Relaxed structures: Hf2Zr3Se4Te6

A uniaxial stress strained Hf2Zr3Se4Te6 along [100]. Positive strain is tensile. Indices refer to the conventional cell of the ordered crystal (Cm). The atoms and the rest of the lattice relaxed, so that the only stress is the imposed one.

Hf2Zr3Se4Te6 (Cm), relaxed in rev-vdW-DF2 (VASP):
{"group": "Cm", "cell": {"a": 23.984, "b": 3.842, "c": 9.4, "beta": 102.46}, "sites": [["Hf", "2a", 0.1991, 0, 0.6006], ["Hf", "2a", 0.4032, 0, 0.2013], ["Se", "2a", 0.0156, 0.5, 0.2172], ["Se", "2a", 0.1181, 0, 0.0162], ["Se", "2a", 0.1835, 0.5, 0.3945], ["Se", "2a", 0.2155, 0.5, 0.8071], ["Te", "2a", 0.0781, 0, 0.5697], ["Te", "2a", 0.2785, 0, 0.162], ["Te", "2a", 0.321, 0, 0.6329], ["Te", "2a", 0.3805, 0.5, 0.9703], ["Te", "2a", 0.4203, 0.5, 0.432], ["Te", "2a", 0.4807, 0, 0.7754], ["Zr", "2a", 0.006, 0, 0.0129], ["Zr", "2a", 0.1043, 0.5, 0.8102], ["Zr", "2a", 0.2956, 0.5, 0.3976]]}

Hf2Zr3Se4Te6 (Cm), -1.5% uniaxial strain along [100], relaxed in r2SCAN+D3(BJ) (VASP):
{"group": "Cm", "cell": {"a": 23.821, "b": 3.887, "c": 9.522, "beta": 102.91}, "sites": [["Hf", "2a", 0.1996, 0, 0.6017], ["Hf", "2a", 0.4027, 0, 0.2004], ["Se", "2a", 0.0153, 0.5, 0.2106], ["Se", "2a", 0.1178, 0, 0.0104], ["Se", "2a", 0.1838, 0.5, 0.4015], ["Se", "2a", 0.2157, 0.5, 0.8027], ["Te", "2a", 0.0787, 0, 0.5755], ["Te", "2a", 0.2782, 0, 0.1684], ["Te", "2a", 0.3211, 0, 0.6286], ["Te", "2a", 0.3801, 0.5, 0.9747], ["Te", "2a", 0.4205, 0.5, 0.4254], ["Te", "2a", 0.4809, 0, 0.7795], ["Zr", "2a", 0.0054, 0, 0.0121], ["Zr", "2a", 0.1046, 0.5, 0.8106], ["Zr", "2a", 0.2956, 0.5, 0.398]]}

Hf2Zr3Se4Te6 (Cm), -1.5% uniaxial strain along [100], relaxed in rev-vdW-DF2 (VASP):
{"group": "Cm", "cell": {"a": 23.623, "b": 3.843, "c": 9.462, "beta": 102.66}, "sites": [["Hf", "2a", 0.0969, 0.5, 0.7992], ["Hf", "2a", 0.3007, 0.5, 0.3988], ["Se", "2a", 0.2828, 0, 0.1934], ["Se", "2a", 0.318, 0, 0.6039], ["Se", "2a", 0.3805, 0.5, 0.985], ["Se", "2a", 0.4829, 0, 0.7841], ["Te", "2a", 0.0204, 0.5, 0.2235], ["Te", "2a", 0.0785, 0, 0.5699], ["Te", "2a", 0.1212, 0, 0.029], ["Te", "2a", 0.1776, 0.5, 0.3687], ["Te", "2a", 0.2232, 0.5, 0.8365], ["Te", "2a", 0.423, 0.5, 0.4284], ["Zr", "2a", 0.2047, 0, 0.6025], ["Zr", "2a", 0.3954, 0, 0.1896], ["Zr", "2a", 0.4941, 0.5, 0.9875]]}

Hf2Zr3Se4Te6 (Cm), -3% uniaxial strain along [100], relaxed in r2SCAN+D3(BJ) (VASP):
{"group": "Cm", "cell": {"a": 23.457, "b": 3.889, "c": 9.608, "beta": 102.98}, "sites": [["Hf", "2a", 0.0974, 0.5, 0.8001], ["Hf", "2a", 0.3003, 0.5, 0.3979], ["Se", "2a", 0.2827, 0, 0.1987], ["Se", "2a", 0.3178, 0, 0.5965], ["Se", "2a", 0.3808, 0.5, 0.9912], ["Se", "2a", 0.4833, 0, 0.7911], ["Te", "2a", 0.0201, 0.5, 0.2186], ["Te", "2a", 0.0785, 0, 0.5772], ["Te", "2a", 0.1214, 0, 0.0239], ["Te", "2a", 0.1776, 0.5, 0.3739], ["Te", "2a", 0.2234, 0.5, 0.8297], ["Te", "2a", 0.4225, 0.5, 0.4217], ["Zr", "2a", 0.2048, 0, 0.6022], ["Zr", "2a", 0.395, 0, 0.189], ["Zr", "2a", 0.4945, 0.5, 0.9881]]}

Hf2Zr3Se4Te6 (Cm), -3% uniaxial strain along [100], relaxed in rev-vdW-DF2 (VASP):
{"group": "Cm", "cell": {"a": 23.261, "b": 3.844, "c": 9.534, "beta": 102.71}, "sites": [["Hf", "2a", 0.097, 0.5, 0.7999], ["Hf", "2a", 0.3006, 0.5, 0.3985], ["Se", "2a", 0.2812, 0, 0.1945], ["Se", "2a", 0.3196, 0, 0.6019], ["Se", "2a", 0.3791, 0.5, 0.9866], ["Se", "2a", 0.4815, 0, 0.7856], ["Te", "2a", 0.0215, 0.5, 0.2219], ["Te", "2a", 0.0775, 0, 0.5724], ["Te", "2a", 0.1227, 0, 0.028], ["Te", "2a", 0.1763, 0.5, 0.3707], ["Te", "2a", 0.2248, 0.5, 0.8347], ["Te", "2a", 0.424, 0.5, 0.4259], ["Zr", "2a", 0.2051, 0, 0.6027], ["Zr", "2a", 0.3951, 0, 0.1892], ["Zr", "2a", 0.4941, 0.5, 0.9877]]}

Hf2Zr3Se4Te6 (Cm), -4.5% uniaxial strain along [100], relaxed in r2SCAN+D3(BJ) (VASP):
{"group": "Cm", "cell": {"a": 23.094, "b": 3.891, "c": 9.726, "beta": 102.82}, "sites": [["Hf", "2a", 0.0975, 0.5, 0.8008], ["Hf", "2a", 0.3002, 0.5, 0.3975], ["Se", "2a", 0.2812, 0, 0.2009], ["Se", "2a", 0.3193, 0, 0.5936], ["Se", "2a", 0.3795, 0.5, 0.9938], ["Se", "2a", 0.4819, 0, 0.7938], ["Te", "2a", 0.0211, 0.5, 0.2157], ["Te", "2a", 0.0776, 0, 0.581], ["Te", "2a", 0.1228, 0, 0.0218], ["Te", "2a", 0.1763, 0.5, 0.3771], ["Te", "2a", 0.225, 0.5, 0.8268], ["Te", "2a", 0.4235, 0.5, 0.4179], ["Zr", "2a", 0.2052, 0, 0.6023], ["Zr", "2a", 0.3946, 0, 0.1887], ["Zr", "2a", 0.4944, 0.5, 0.9883]]}

Hf2Zr3Se4Te6 (Cm), -4.5% uniaxial strain along [100], relaxed in rev-vdW-DF2 (VASP):
{"group": "Cm", "cell": {"a": 22.902, "b": 3.846, "c": 9.631, "beta": 102.55}, "sites": [["Hf", "2a", 0.0971, 0.5, 0.8006], ["Hf", "2a", 0.3005, 0.5, 0.398], ["Se", "2a", 0.2797, 0, 0.1963], ["Se", "2a", 0.3212, 0, 0.5992], ["Se", "2a", 0.3778, 0.5, 0.989], ["Se", "2a", 0.4801, 0, 0.7878], ["Te", "2a", 0.0224, 0.5, 0.2195], ["Te", "2a", 0.0766, 0, 0.5757], ["Te", "2a", 0.1241, 0, 0.0263], ["Te", "2a", 0.1751, 0.5, 0.3735], ["Te", "2a", 0.2263, 0.5, 0.832], ["Te", "2a", 0.4251, 0.5, 0.4225], ["Zr", "2a", 0.2054, 0, 0.6027], ["Zr", "2a", 0.3947, 0, 0.189], ["Zr", "2a", 0.494, 0.5, 0.988]]}

Hf2Zr3Se4Te6 (Cm), -4.5% uniaxial strain along [100], other dimensions held, relaxed in r2SCAN+D3(BJ) (VASP):
{"group": "Cm", "cell": {"a": 23.095, "b": 3.886, "c": 9.428, "beta": 102.11}, "sites": [["Hf", "2a", 0.0975, 0.5, 0.7998], ["Hf", "2a", 0.3005, 0.5, 0.3986], ["Se", "2a", 0.2816, 0, 0.1967], ["Se", "2a", 0.319, 0, 0.6], ["Se", "2a", 0.3796, 0.5, 0.9882], ["Se", "2a", 0.482, 0, 0.7878], ["Te", "2a", 0.021, 0.5, 0.2203], ["Te", "2a", 0.0775, 0, 0.5747], ["Te", "2a", 0.1223, 0, 0.026], ["Te", "2a", 0.1768, 0.5, 0.3724], ["Te", "2a", 0.2246, 0.5, 0.833], ["Te", "2a", 0.4234, 0.5, 0.4241], ["Zr", "2a", 0.2047, 0, 0.6029], ["Zr", "2a", 0.3951, 0, 0.1885], ["Zr", "2a", 0.4945, 0.5, 0.9871]]}

Hf2Zr3Se4Te6 (Cm), -4.5% uniaxial strain along [100], other dimensions held, relaxed in rev-vdW-DF2 (VASP):
{"group": "Cm", "cell": {"a": 22.903, "b": 3.842, "c": 9.38, "beta": 101.92}, "sites": [["Hf", "2a", 0.0972, 0.5, 0.7997], ["Hf", "2a", 0.3006, 0.5, 0.3991], ["Se", "2a", 0.2801, 0, 0.1926], ["Se", "2a", 0.3208, 0, 0.6049], ["Se", "2a", 0.3779, 0.5, 0.984], ["Se", "2a", 0.4801, 0, 0.7827], ["Te", "2a", 0.0224, 0.5, 0.2234], ["Te", "2a", 0.0764, 0, 0.5703], ["Te", "2a", 0.1238, 0, 0.0298], ["Te", "2a", 0.1755, 0.5, 0.3693], ["Te", "2a", 0.2261, 0.5, 0.8372], ["Te", "2a", 0.4249, 0.5, 0.4278], ["Zr", "2a", 0.2049, 0, 0.6034], ["Zr", "2a", 0.3951, 0, 0.1888], ["Zr", "2a", 0.4943, 0.5, 0.9869]]}
